Crystal record: Nb3VTe8 (P-6m2)

The starting structure is a calculated one, made by putting other elements into a structure from the Materials Project or the Crystallography Open Database and relaxing it with the learned potential PET-OMat.

We optimised the atoms and lattice with plane-wave r2SCAN+D3(BJ) in our DFT code, keeping the symmetry. For comparison we relaxed it with the hybrid HSE06+D3(BJ) (our DFT code).

Computing times, on virtual CPUs of a shared AMD EPYC server
Method | k-points | One run
r2SCAN+D3(BJ) (our DFT code) | 10×10×1 | 3 min on 1 CPU
r2SCAN+D3(BJ) (VASP) | 10×10×1 | not given
r2SCAN+rVV10 (our DFT code) | 10×10×1 | 67 s on 2 CPUs
MS-PBEl (VASP) | 10×10×1 | not given
HSE06+D3(BJ) (our DFT code) | 10×10×1 | 2 min on 12 CPUs
PBEsol+DMFT (w2dynamics) | 10×10×1 | not given
One run is the wall time to compute the 12-atom cell from scratch, at fixed geometry with those k-points, plus any analysis of its bands, orbitals and charges, which differs between methods. DMFT's k-points and times are for primitive cells, which can have fewer atoms, and one run covers its bands and all the iterations of its loop.

r2SCAN+D3(BJ) tends to overstate a metal's moments. HSE06+D3(BJ) (our DFT code): In tests on layered crystals, this functional made a layer's own lattice about 1% too small, and put the layers about 3% too close. HSE06+D3(BJ) tends to make a metal's bands too wide and its moments too large, so a GGA is often nearer to measurement. The density of states is a broadened average over interpolated bands, and can be 20% or more from the value at the Fermi level itself. Bulk Nb3VTe8 was computed with parallel spins. At its relaxed geometry under rVV10, the lower of two antiparallel starts ends within 15 meV per magnetic atom, so the true order is left open. That test may not hold for r2SCAN+D3(BJ), which finds much larger moments.

data_Nb3VTe8
_symmetry_space_group_name_H-M 'P-6m2'
_symmetry_Int_Tables_number 187
_cell_length_a 3.698
_cell_length_b 3.698
_cell_length_c 27.089
_cell_angle_alpha 90
_cell_angle_beta 90
_cell_angle_gamma 120
loop_
_atom_site_label
_atom_site_fract_x
_atom_site_fract_y
_atom_site_fract_z
V1 0 0 0.5
Nb1 0.6667 0.3333 0
Nb2 0 0 0.2546
Te1 0.6667 0.3333 0.438
Te2 0 0 0.0671
Te3 0.3333 0.6667 0.1872
Te4 0.3333 0.6667 0.3211

Formation energy (eV/atom): r2SCAN+D3(BJ) gives −0.498, HSE06+D3(BJ) gives −0.530
Spin moment per atom (μB): r2SCAN+D3(BJ) gives 0.30, HSE06+D3(BJ) gives 0.31
Volume per atom (Å³): r2SCAN+D3(BJ) gives 26.74, HSE06+D3(BJ) gives 24.20
Density of states within 0.4 eV of E_F (states/eV per atom): r2SCAN+D3(BJ) gives 0.46, HSE06+D3(BJ) gives 0.35

It has no band gap in r2SCAN+D3(BJ), and the states at the Fermi level are mainly Nb d and Te p. It has none in HSE06+D3(BJ) either. LDA in the program VASP disagrees on the density of states within 0.4 eV of E_F, giving 0.78 states/eV per atom. rVV10 in our DFT code disagrees on the density of states within 0.4 eV of E_F, giving 0.77 states/eV per atom. Dynamical mean-field theory (PBEsol+DMFT in w2dynamics; U = 3 eV and J = 0.48 eV on Nb d; U = 4.9 eV and J = 0.64 eV on V d; a static U of 2 eV on Te p) describes the paramagnet at 600 K. Such results depend on U and J, and some true Mott insulators stay metals. The paramagnet is a metal whose quasiparticles are damped, so its mass enhancement is rough. It has a mass enhancement of 1.4 and unscreened d moments of up to 0.9 μB.

At 0 K, rVV10 in our DFT code finds no imaginary vibration at the zone centre.